Relaxed structures: Ag2Se

Films of Ag2Se with (010) faces were cut to different thicknesses. Each has the bulk's composition, and bare surfaces. The in-plane lattice was held at the bulk's, and all atoms relaxed.

Ag2Se (Pnma), relaxed in r2SCAN:
{"group": "Pnma", "cell": {"a": 7.162, "b": 4.891, "c": 6.988}, "sites": [["Ag", "4c", 0.0769, 0.25, 0.2008], ["Ag", "4c", 0.1094, 0.75, 0.4293], ["Se", "4c", 0.2176, 0.75, 0.0304]]}

Ag2Se (Pnma), relaxed in r2SCAN+D3(BJ)-ATM:
{"group": "Pnma", "cell": {"a": 7.113, "b": 4.87, "c": 6.948}, "sites": [["Ag", "4c", 0.0777, 0.25, 0.2004], ["Ag", "4c", 0.1084, 0.75, 0.4292], ["Se", "4c", 0.2168, 0.75, 0.0337]]}

The (010) surface of Ag2Se (Pnma), 4.8 Å film, relaxed in r2SCAN:
12
Lattice="6.9879 0 0 0 7.1617 0 0 0 15.4083" pbc="T T F"
Ag 1.747 0 5.72
Ag 1.747 3.581 5.72
Se 3.493 1.79 5.795
Se 0.001 5.371 5.795
Ag 5.347 1.79 7.534
Ag 5.135 5.371 7.534
Ag 1.853 1.79 7.874
Ag 1.641 5.371 7.874
Se 6.987 1.79 9.613
Se 3.495 5.371 9.613
Ag 5.241 0 9.688
Ag 5.241 3.581 9.688

The (010) surface of Ag2Se (Pnma), 4.8 Å film, relaxed in PBEsol:
12
Lattice="6.91 0 0 0 6.9979 0 0 0 15.4083" pbc="T T F"
Ag 1.728 0 5.72
Ag 1.727 3.499 5.72
Se 3.471 1.749 5.801
Se 6.894 5.248 5.801
Ag 5.282 1.75 7.546
Ag 5.083 5.249 7.546
Ag 1.827 1.749 7.862
Ag 1.628 5.248 7.862
Se 0.016 1.75 9.607
Se 3.439 5.248 9.607
Ag 5.182 0 9.689
Ag 5.183 3.499 9.689

The (010) surface of Ag2Se (Pnma), 4.8 Å film, relaxed in r2SCAN+D3(BJ)-ATM:
12
Lattice="6.9459 0 0 0 7.1128 0 0 0 15.4083" pbc="T T F"
Ag 1.736 0 5.747
Ag 1.736 3.556 5.747
Se 3.5 1.778 5.796
Se 6.919 5.335 5.796
Ag 5.379 1.778 7.505
Ag 5.04 5.335 7.505
Ag 1.906 1.778 7.904
Ag 1.567 5.335 7.904
Se 0.027 1.778 9.612
Se 3.446 5.335 9.612
Ag 5.209 0 9.662
Ag 5.209 3.556 9.662

The (010) surface of Ag2Se (Pnma), 7.2 Å film, relaxed in r2SCAN:
18
Lattice="6.9879 0 0 0 7.1617 0 0 0 17.8166" pbc="T T F"
Se 3.655 1.999 6.36
Se 6.827 5.58 6.36
Ag 1.546 0.378 6.495
Ag 1.948 3.959 6.495
Ag 6.287 2.879 6.604
Ag 4.195 6.459 6.604
Ag 3.051 0.944 8.908
Se 0.253 1.709 8.908
Ag 4.728 3.133 8.908
Ag 0.443 4.525 8.908
Se 3.241 5.29 8.908
Ag 5.754 6.714 8.908
Ag 6.287 2.879 11.212
Ag 4.195 6.459 11.212
Ag 1.546 0.378 11.322
Ag 1.948 3.959 11.322
Se 3.655 1.999 11.457
Se 6.827 5.58 11.457

The (010) surface of Ag2Se (Pnma), 7.2 Å film, relaxed in PBEsol:
18
Lattice="6.91 0 0 0 6.9979 0 0 0 17.8166" pbc="T T F"
Se 3.674 2.009 6.433
Se 6.691 5.508 6.433
Ag 1.476 0.484 6.537
Ag 1.979 3.983 6.537
Ag 6.302 2.826 6.621
Ag 4.063 6.325 6.621
Ag 3.015 0.799 8.908
Se 0.278 1.562 8.908
Ag 4.706 2.928 8.908
Ag 0.44 4.298 8.908
Se 3.177 5.061 8.908
Ag 5.659 6.427 8.908
Ag 6.302 2.826 11.196
Ag 4.063 6.325 11.196
Ag 1.476 0.484 11.279
Ag 1.979 3.983 11.279
Se 3.674 2.009 11.383
Se 6.691 5.508 11.383

The (010) surface of Ag2Se (Pnma), 7.2 Å film, relaxed in r2SCAN+D3(BJ)-ATM:
18
Lattice="6.9459 0 0 0 7.1128 0 0 0 17.8166" pbc="T T F"
Se 3.65 1.991 6.364
Se 6.769 5.547 6.364
Ag 1.517 0.401 6.502
Ag 1.956 3.958 6.502
Ag 6.274 2.841 6.598
Ag 4.144 6.398 6.598
Ag 3.039 0.931 8.908
Se 0.269 1.684 8.908
Ag 4.72 3.107 8.908
Ag 0.434 4.487 8.908
Se 3.204 5.241 8.908
Ag 5.699 6.663 8.908
Ag 6.274 2.841 11.218
Ag 4.144 6.398 11.218
Ag 1.517 0.401 11.314
Ag 1.956 3.958 11.314
Se 3.65 1.991 11.453
Se 6.769 5.547 11.453

The (010) surface of Ag2Se (Pnma), 9.6 Å film, relaxed in r2SCAN:
24
Lattice="6.9879 0 0 0 7.1617 0 0 0 20.2249" pbc="T T F"
Se 3.498 1.905 6.091
Se 6.984 5.486 6.091
Ag 5.511 3.447 7.005
Ag 1.507 3.475 6.967
Ag 4.971 7.028 7.005
Ag 1.987 7.056 6.967
Ag 3.483 2.018 8.669
Ag 0.011 5.598 8.669
Se 6.985 1.576 8.827
Se 3.497 5.157 8.827
Ag 4.974 0.003 10.105
Ag 1.48 3.578 10.12
Ag 5.508 3.584 10.105
Ag 2.014 7.159 10.12
Se 3.491 2.005 11.398
Se 0.003 5.586 11.398
Ag 6.977 1.563 11.556
Ag 3.505 5.144 11.556
Ag 2.017 0.134 13.22
Ag 1.477 3.714 13.22
Ag 5.001 0.106 13.258
Ag 5.481 3.687 13.258
Se 0.004 1.676 14.134
Se 3.49 5.257 14.134

The (010) surface of Ag2Se (Pnma), 9.6 Å film, relaxed in PBEsol:
24
Lattice="6.91 0 0 0 6.9979 0 0 0 20.2249" pbc="T T F"
Se 3.459 1.923 6.128
Se 6.906 5.422 6.128
Ag 1.474 3.431 7.066
Ag 5.472 3.398 7.086
Ag 1.981 6.93 7.066
Ag 4.893 6.897 7.086
Ag 3.455 1.992 8.691
Ag 0 5.491 8.691
Se 6.907 1.504 8.808
Se 3.458 5.002 8.808
Ag 4.899 0.002 10.117
Ag 1.444 3.497 10.108
Ag 5.466 3.501 10.117
Ag 2.011 6.996 10.108
Se 3.452 1.995 11.417
Se 0.003 5.494 11.417
Ag 0 1.507 11.534
Ag 3.455 5.006 11.534
Ag 2.017 0.101 13.139
Ag 1.438 3.599 13.139
Ag 4.929 0.068 13.159
Ag 5.436 3.567 13.159
Se 0.004 1.576 14.097
Se 3.451 5.075 14.097

The (010) surface of Ag2Se (Pnma), 9.6 Å film, relaxed in r2SCAN+D3(BJ)-ATM:
24
Lattice="6.9459 0 0 0 7.1128 0 0 0 20.2249" pbc="T T F"
Se 3.477 1.912 6.085
Se 6.942 5.469 6.085
Ag 5.483 3.436 7.015
Ag 1.497 3.466 6.988
Ag 1.976 7.023 6.988
Ag 4.936 6.992 7.015
Ag 3.47 2.007 8.67
Ag 0.003 5.564 8.67
Se 6.943 1.559 8.82
Se 3.476 5.115 8.82
Ag 4.942 0.002 10.114
Ag 1.469 3.554 10.111
Ag 5.477 3.559 10.114
Ag 2.004 7.111 10.111
Se 3.47 1.998 11.405
Se 0.003 5.554 11.405
Ag 6.943 1.549 11.555
Ag 3.476 5.106 11.555
Ag 2.01 0.121 13.21
Ag 4.97 0.09 13.237
Ag 5.449 3.646 13.237
Ag 1.463 3.677 13.21
Se 0.004 1.644 14.14
Se 3.469 5.2 14.14
